Relaxed structures: In2SeS

The amount of Sb in In2SeS was varied, by putting it in place of one Se atom in cells of 32 and 16 atoms. In each cell the atoms and the lattice relaxed.

Sb substituting for Se in In2SeS (P-6m2), 12.5% Sb, spin-polarized, relaxed in PBE+D3(BJ) (GPAW) (doubtful):
{"group": "P3m1", "cell": {"a": 7.888, "c": 16.647}, "sites": [["In", "1a", 0, 0, 0.0805], ["In", "1a", 0, 0, 0.9131], ["In", "1c", "2/3", "1/3", 0.4185], ["In", "1c", "2/3", "1/3", 0.5857], ["In", "3d", 0.1618, 0.3236, 0.421], ["In", "3d", 0.1674, 0.3347, 0.5876], ["In", "3d", 0.5003, 0.0005, 0.9141], ["In", "3d", 0.5006, 0.0012, 0.0816], ["S", "1c", "2/3", "1/3", 0.1514], ["S", "1c", "2/3", "1/3", 0.8455], ["S", "3d", 0.1668, 0.3337, 0.1496], ["S", "3d", 0.167, 0.3341, 0.8457], ["Sb", "1a", 0, 0, 0.3152], ["Se", "1a", 0, 0, 0.6669], ["Se", "3d", 0.0029, 0.5015, 0.3409], ["Se", "3d", 0.5009, 0.0018, 0.6672]]}

Sb substituting for Se in In2SeS (P-6m2), 25% Sb, spin-polarized, relaxed in PBE+D3(BJ) (GPAW):
16
Lattice="-1.959 3.3931 0 -1.959 -3.3931 0 0 0 33.5529" pbc="T T T"
In 0 0 1.204
S -1.959 -1.131 2.373
Sb 0 0 5.414
In -1.959 -1.131 7.249
In -1.959 -1.131 10.025
Se 0 0 11.373
S -1.959 -1.131 14.329
In 0 0 15.483
In 0 0 18.272
S -1.959 -1.131 19.433
Se 0 0 22.393
In -1.959 -1.131 23.733
In -1.959 -1.131 26.509
Se 0 0 27.854
S -1.959 -1.131 30.813
In 0 0 31.966
